Crystal record: InGaSSe (P63mc)

The starting structure is that of InSe (P6_3/mmc), with 1/2 of the In replaced by Ga and 1/2 of the Se replaced by S in one ordered arrangement.

Method
PBE+D3(BJ): plane-wave DFT (GPAW), gave the structure
HSE06@PBE: hybrid DFT (GPAW), at the PBE+D3(BJ) geometry
MACE-MPA-0+D3(BJ): machine-learned potential, relaxed for itself

Computing times, on virtual CPUs of a shared server
Method | k-points | One run
PBE+D3(BJ) (GPAW) | 8×8×2 | 1.7 min on 2 CPUs
r2SCAN+D3(BJ) (VASP) | 8×8×2 | not given
HSE06@PBE (GPAW) | 4×4×1 | 58 s on 2 CPUs
MACE-MPA-0+D3(BJ) | n/a | under 1 s on 1 CPU
One run is the wall time to compute the 8-atom cell from scratch, at fixed geometry with those k-points, plus any analysis of its bands, orbitals and charges, which differs between methods.

The formation energy's elemental references include the S8 molecule.

Properties
Property | Method and value
Band gap (eV) | PBE+D3(BJ) gives 0.59, HSE06@PBE gives 1.28
Formation energy (eV/atom) | PBE+D3(BJ) gives −0.552, MACE-MPA-0+D3(BJ) gives −0.564
Volume per atom (Å³) | PBE+D3(BJ) gives 25.27, MACE-MPA-0+D3(BJ) gives 26.08
Bulk modulus (GPa) | MACE-MPA-0+D3(BJ) gives 29
Harmonic-mean electron mass (m_e) | PBE+D3(BJ) gives 0.123

In PBE+D3(BJ) the gap is direct; the valence edge is mainly S p and Se p; the conduction edge is mainly Ga s and S s.

Stability
At 0 K, MACE-MPA-0+D3(BJ) finds no imaginary vibration in a supercell of 32 atoms.

Structure
data_InGaSSe
_symmetry_space_group_name_H-M 'P63mc'
_symmetry_Int_Tables_number 186
_cell_length_a 3.802
_cell_length_b 3.802
_cell_length_c 16.15
_cell_angle_alpha 90
_cell_angle_beta 90
_cell_angle_gamma 120
loop_
_atom_site_label
_atom_site_fract_x
_atom_site_fract_y
_atom_site_fract_z
S1 0.6667 0.3333 0.3997
Ga1 0.3333 0.6667 0.3371
Se1 0.6667 0.3333 0.0881
In1 0.3333 0.6667 0.1751